Relaxed structures: Si

In pure Si, one Si atom in 36 was replaced by V or W. All runs used one cell of 36 atoms, in which the atoms and the lattice relaxed.

V substituting for Si in Si (P63/mmc), 1 in 36, spin-polarized, relaxed in PBEsol (GPAW):
{"group": "R3m", "cell": {"a": 11.501, "c": 19.07}, "sites": [["Si", "3a", 0, 0, 0.0768], ["Si", "3a", 0, 0, 0.2013], ["Si", "3a", 0, 0, 0.4097], ["Si", "3a", 0, 0, 0.5341], ["Si", "3a", 0, 0, 0.741], ["Si", "9b", 0.2199, 0.4398, 0.579], ["Si", "9b", 0.2216, 0.4431, 0.7026], ["Si", "9b", 0.2218, 0.4437, 0.2423], ["Si", "9b", 0.222, 0.444, 0.3664], ["Si", "9b", 0.222, 0.4441, 0.0344], ["Si", "9b", 0.2222, 0.4444, 0.9099], ["Si", "18c", 0, 0.3337, 0.5341], ["Si", "18c", 0.0011, 0.3334, 0.4101], ["V", "3a", 0, 0, 0.8679]]}

W substituting for Si in Si (P63/mmc), 1 in 36, spin-polarized, relaxed in PBEsol (GPAW):
{"group": "R3m", "cell": {"a": 11.518, "c": 19.049}, "sites": [["Si", "3a", 0, 0, 0.076], ["Si", "3a", 0, 0, 0.2009], ["Si", "3a", 0, 0, 0.4096], ["Si", "3a", 0, 0, 0.5341], ["Si", "3a", 0, 0, 0.7419], ["Si", "9b", 0.2188, 0.4375, 0.5786], ["Si", "9b", 0.2214, 0.4428, 0.7025], ["Si", "9b", 0.2219, 0.4438, 0.3669], ["Si", "9b", 0.2219, 0.111, 0.2431], ["Si", "9b", 0.222, 0.4441, 0.2426], ["Si", "9b", 0.2222, 0.4443, 0.0343], ["Si", "18c", 0.0003, 0.3344, 0.0766], ["Si", "18c", 0.0003, 0.3325, 0.2007], ["W", "3a", 0, 0, 0.8699]]}
